Crystal record: VNb2Mn3 (I4/mmm)

VNb2Mn3 was built from TaNb2Mn3 (P4/mmm) by rearranging the Nb and Ta atoms into a pattern of space group I4/mmm, then replacing Ta by V.

r2SCAN: meta-GGA DFT (VASP), gave the structure
PBEsol: plane-wave DFT (VASP), relaxed for itself
MACE-MPA-0: machine-learned potential, relaxed for itself
BEEF-vdW: plane-wave DFT (VASP), relaxed for itself

Computing times, on virtual CPUs of a shared AMD EPYC server
Method | k-points | One run
r2SCAN (VASP) | 8×8×8 | 2.9 min on 16 CPUs
PBEsol (VASP) | 8×8×8 | 2.5 min on 8 CPUs
BEEF-vdW (VASP) | 8×8×8 | 2.5 min on 12 CPUs
MACE-MPA-0 | n/a | under 1 s on 1 CPU
One run is the wall time to compute the 12-atom cell from scratch, at fixed geometry with those k-points, plus any analysis of its bands, orbitals and charges, which differs between methods.

The properties listed below are for a state with no moment on Mn. The formation energy's elemental references include antiferromagnetic fcc Mn. BEEF-vdW is a GGA with nonlocal correlation for dispersion forces, fitted with surface chemistry in mind. The density of states is a broadened average over interpolated bands, and can be 20% or more from the value at the Fermi level itself.

data_VNb2Mn3
_symmetry_space_group_name_H-M 'I4/mmm'
_symmetry_Int_Tables_number 139
_cell_length_a 4.227
_cell_length_b 4.227
_cell_length_c 17.96
_cell_angle_alpha 90
_cell_angle_beta 90
_cell_angle_gamma 90
loop_
_atom_site_label
_atom_site_fract_x
_atom_site_fract_y
_atom_site_fract_z
Mn1 0 0.5 0.0863
Mn2 0 0.5 0.25
Nb1 0 0 0
Nb2 0 0 0.5
Nb3 0 0 0.1687
V1 0 0 0.3329

At 0 K, MACE-MPA-0 finds no imaginary vibration in a supercell of 48 atoms.

Property | r2SCAN | PBEsol | MACE-MPA-0 | BEEF-vdW
Formation energy (eV/atom) | −0.003 | −0.180 | −0.173 | −0.170
Volume per atom (Å³) | 13.37 | 13.07 | 13.68 | 13.59
Bulk modulus (GPa) | n/a | n/a | 238 | n/a
Density of states within 0.4 eV of E_F (states/eV per atom) | 0.39 | 0.55 | n/a | 0.55

It has no band gap in r2SCAN.